Orthorhombic Sc5Sb4Se from first principles

The starting structure is a calculated one from the Alexandria database (agm006092456).

The geometry is from r2SCAN (our DFT code, 500 eV cutoff) under symmetry constraints. Values from PBEsol (our DFT code) and the machine-learned potential PET-OMat-S follow a separate relaxation.

Computing times, on virtual CPUs of a shared AMD EPYC server
Method | k-points | One run
r2SCAN (our DFT code) | 8×8×8 | 89 s on 2 CPUs
r2SCAN (VASP) | 8×8×8 | not given
PBEsol (our DFT code) | 8×8×8 | 70 s on 1 CPU
r2SCAN+SOC (our DFT code) | 8×8×8 | 92 s on 4 CPUs
HSE06 (our DFT code) | 8×8×8 | 64 s on 16 CPUs
PET-OMat-S | n/a | under 1 s on 1 CPU
One run is the wall time to compute the 10-atom cell from scratch, at fixed geometry with those k-points, plus any analysis of its bands, orbitals and charges, which differs between methods.

The density of states is a broadened average over interpolated bands, and can be 20% or more from the value at the Fermi level itself.

Formation energy (eV/atom): r2SCAN gives −1.277, PBEsol gives −1.128, PET-OMat-S gives −1.063
Volume per atom (Å³): r2SCAN gives 24.45, PBEsol gives 23.49, PET-OMat-S gives 24.59
Bulk modulus (GPa): PBEsol gives 75, PET-OMat-S gives 68
Density of states at E_F (states/eV per atom): r2SCAN gives 0.26, PBEsol gives 0.27
Shear modulus (GPa): PBEsol gives 42, PET-OMat-S gives 35

It has no band gap in r2SCAN, and the states at the Fermi level are mainly Sc d. It has none in HSE06 either.

At 0 K, PBEsol finds no imaginary vibration at the zone centre.

The crystal is orthorhombic (Immm). Its primitive cell in JSON:
{"lattice_angstrom": [[4.0942, 0.0, 0.0], [0.0, 5.8142, 0.0], [-2.0471, -2.9071, 10.2725]], "species": ["Sc", "Sc", "Sc", "Sc", "Sc", "Se", "Sb", "Sb", "Sb", "Sb"], "fractional": [[0.0, 0.0, 0.0], [0.2011, 0.2011, 0.4022], [0.7989, 0.7989, 0.5978], [0.4043, 0.4043, 0.8085], [0.5957, 0.5957, 0.1915], [0.0, 0.5, 0.0], [0.5994, 0.0994, 0.1988], [0.4006, 0.9006, 0.8012], [0.8029, 0.3029, 0.6059], [0.1971, 0.6971, 0.3941]]}